Relaxed structures: VSn

In VSn, a fraction x of the V atoms was replaced by Ta. Every composition used one cell of 8 atoms with 4 of these sites, and the atoms and the lattice relaxed.

VSn (I4/mmm), relaxed in vdW-DF3-opt1 (Quantum ESPRESSO):
{"group": "I4/mmm", "cell": {"a": 3.168, "c": 14.869}, "sites": [["Sn", "4e", 0, 0, 0.4043], ["V", "4e", 0, 0, 0.2121]]}

VSn (started in I4/mmm), relaxed in HSE03 (our DFT code):
{"group": "Fmmm", "cell": {"a": 4.475, "b": 4.476, "c": 14.981}, "sites": [["Sn", "8i", 0, 0, 0.4046], ["V", "8i", 0, 0, 0.2125]]}

TaV3Sn4 (Amm2), relaxed in PBEsol (our DFT code):
{"group": "Amm2", "cell": {"a": 4.566, "b": 4.569, "c": 15.005}, "sites": [["Sn", "2a", 0, 0, 0.4031], ["Sn", "2a", 0, 0, 0.5935], ["Sn", "2b", 0.5, 0, 0.0938], ["Sn", "2b", 0.5, 0, 0.9039], ["Ta", "2b", 0.5, 0, 0.7077], ["V", "2a", 0, 0, 0.2153], ["V", "2a", 0, 0, 0.7914], ["V", "2b", 0.5, 0, 0.2913]]}

TaVSn2 (I4mm), relaxed in PBEsol (our DFT code):
{"group": "I4mm", "cell": {"a": 3.287, "c": 15.058}, "sites": [["Sn", "2a", 0, 0, 0.4031], ["Sn", "2a", 0, 0, 0.5925], ["Ta", "2a", 0, 0, 0.2097], ["V", "2a", 0, 0, 0.7948]]}

TaVSn2 (I4mm), relaxed in vdW-DF3-opt1 (Quantum ESPRESSO):
{"group": "I4mm", "cell": {"a": 3.296, "c": 15.041}, "sites": [["Sn", "2a", 0, 0, 0.4029], ["Sn", "2a", 0, 0, 0.5926], ["Ta", "2a", 0, 0, 0.2093], ["V", "2a", 0, 0, 0.7953]]}

TaVSn2 (I4mm), relaxed in HSE03 (our DFT code):
{"group": "I4mm", "cell": {"a": 3.319, "c": 14.989}, "sites": [["Sn", "2a", 0, 0, 0.4068], ["Sn", "2a", 0, 0, 0.598], ["Ta", "2a", 0, 0, 0.7917], ["V", "2a", 0, 0, 0.2035]]}

Ta3VSn4 (Amm2), relaxed in PBEsol (our DFT code):
{"group": "Amm2", "cell": {"a": 4.754, "b": 4.757, "c": 15.053}, "sites": [["Sn", "2a", 0, 0, 0.404], ["Sn", "2a", 0, 0, 0.5943], ["Sn", "2b", 0.5, 0, 0.0947], ["Sn", "2b", 0.5, 0, 0.9041], ["Ta", "2a", 0, 0, 0.2064], ["Ta", "2a", 0, 0, 0.7996], ["Ta", "2b", 0.5, 0, 0.7062], ["V", "2b", 0.5, 0, 0.2907]]}

TaSn (I4/mmm), relaxed in vdW-DF3-opt1 (Quantum ESPRESSO):
{"group": "I4/mmm", "cell": {"a": 3.429, "c": 15.093}, "sites": [["Sn", "4e", 0, 0, 0.4045], ["Ta", "4e", 0, 0, 0.2033]]}
